Relaxed structures: CoNi2GeSi2

Biaxial strain was applied to CoNi2GeSi2 in the (001) plane. Positive strain is tensile. Indices refer to the conventional cell of the ordered crystal (Pm). The atoms and the rest of the lattice relaxed, so that the only stress is the imposed one.

CoNi2GeSi2 (Pm), relaxed in LAK (VASP):
{"group": "Pm", "cell": {"a": 4.766, "b": 3.246, "c": 9.338, "beta": 90.02}, "sites": [["Co", "1a", 0.66, 0, 0.3209], ["Co", "1b", 0.3372, 0.5, 0.8367], ["Ge", "1b", 0.8354, 0.5, 0.8371], ["Ge", "1b", 0.8423, 0.5, 0.491], ["Ni", "1a", 0.6532, 0, 0.6625], ["Ni", "1a", 0.6609, 0, 0.0165], ["Ni", "1b", 0.3379, 0.5, 0.5011], ["Ni", "1b", 0.339, 0.5, 0.162], ["Si", "1a", 0.1601, 0, 0.6741], ["Si", "1a", 0.1602, 0, 0.9988], ["Si", "1a", 0.1643, 0, 0.3266], ["Si", "1b", 0.8497, 0.5, 0.1728]]}

CoNi2GeSi2 (Pm), -1.5% biaxial strain in the (001) plane, relaxed in PBEsol (VASP):
{"group": "Pm", "cell": {"a": 4.657, "b": 3.155, "c": 9.464, "beta": 90.05}, "sites": [["Co", "1a", 0.6591, 0, 0.3209], ["Co", "1b", 0.3378, 0.5, 0.8371], ["Ge", "1b", 0.8329, 0.5, 0.8365], ["Ge", "1b", 0.8393, 0.5, 0.4919], ["Ni", "1a", 0.6528, 0, 0.6631], ["Ni", "1a", 0.6593, 0, 0.0162], ["Ni", "1b", 0.3396, 0.5, 0.5016], ["Ni", "1b", 0.3407, 0.5, 0.1616], ["Si", "1a", 0.1619, 0, 0.9985], ["Si", "1a", 0.1621, 0, 0.6732], ["Si", "1a", 0.1668, 0, 0.3279], ["Si", "1b", 0.8476, 0.5, 0.1719]]}

CoNi2GeSi2 (Pm), +1.5% biaxial strain in the (001) plane, relaxed in PBEsol (VASP):
{"group": "Pm", "cell": {"a": 4.799, "b": 3.251, "c": 9.055, "beta": 90.01}, "sites": [["Co", "1a", 0.6612, 0, 0.678], ["Co", "1b", 0.3349, 0.5, 0.1656], ["Ge", "1b", 0.8292, 0.5, 0.1632], ["Ge", "1b", 0.8386, 0.5, 0.5083], ["Ni", "1a", 0.6539, 0, 0.339], ["Ni", "1a", 0.6618, 0, 0.9827], ["Ni", "1b", 0.3364, 0.5, 0.4949], ["Ni", "1b", 0.3381, 0.5, 0.8397], ["Si", "1a", 0.1624, 0, 0.3266], ["Si", "1a", 0.1645, 0, 0.0024], ["Si", "1a", 0.1719, 0, 0.6719], ["Si", "1b", 0.847, 0.5, 0.8277]]}

CoNi2GeSi2 (Pm), +3% biaxial strain in the (001) plane, relaxed in PBEsol (VASP):
{"group": "Pm", "cell": {"a": 4.87, "b": 3.299, "c": 8.879, "beta": 90.02}, "sites": [["Co", "1a", 0.6621, 0, 0.6773], ["Co", "1b", 0.3336, 0.5, 0.1665], ["Ge", "1b", 0.8279, 0.5, 0.1634], ["Ge", "1b", 0.8379, 0.5, 0.5082], ["Ni", "1a", 0.6545, 0, 0.3397], ["Ni", "1a", 0.6627, 0, 0.9828], ["Ni", "1b", 0.3346, 0.5, 0.4939], ["Ni", "1b", 0.3369, 0.5, 0.8397], ["Si", "1a", 0.1637, 0, 0.3268], ["Si", "1a", 0.1661, 0, 0.0027], ["Si", "1a", 0.1739, 0, 0.6715], ["Si", "1b", 0.8461, 0.5, 0.8276]]}

CoNi2GeSi2 (Pm), +3% biaxial strain in the (001) plane, relaxed in LAK (VASP):
{"group": "Pm", "cell": {"a": 4.908, "b": 3.338, "c": 8.98, "beta": 90.02}, "sites": [["Co", "1a", 0.6627, 0, 0.3219], ["Co", "1b", 0.3331, 0.5, 0.8342], ["Ge", "1b", 0.8325, 0.5, 0.8371], ["Ge", "1b", 0.8415, 0.5, 0.4903], ["Ni", "1a", 0.656, 0, 0.6609], ["Ni", "1a", 0.6621, 0, 0.0169], ["Ni", "1b", 0.3347, 0.5, 0.5053], ["Ni", "1b", 0.3363, 0.5, 0.1616], ["Si", "1a", 0.1614, 0, 0.6739], ["Si", "1a", 0.1623, 0, 0.998], ["Si", "1a", 0.1688, 0, 0.3275], ["Si", "1b", 0.8485, 0.5, 0.1725]]}

CoNi2GeSi2 (Pm), +3% biaxial strain in the (001) plane, other dimensions held, relaxed in PBEsol (VASP):
{"group": "Pm", "cell": {"a": 4.87, "b": 3.299, "c": 9.249, "beta": 90.02}, "sites": [["Co", "1a", 0.6634, 0, 0.3207], ["Co", "1b", 0.3327, 0.5, 0.8345], ["Ge", "1b", 0.8271, 0.5, 0.837], ["Ge", "1b", 0.8365, 0.5, 0.491], ["Ni", "1a", 0.6559, 0, 0.6608], ["Ni", "1a", 0.6645, 0, 0.0188], ["Ni", "1b", 0.3337, 0.5, 0.5056], ["Ni", "1b", 0.3358, 0.5, 0.1599], ["Si", "1a", 0.1641, 0, 0.6741], ["Si", "1a", 0.1663, 0, 0.9971], ["Si", "1a", 0.1739, 0, 0.3276], ["Si", "1b", 0.8461, 0.5, 0.1729]]}
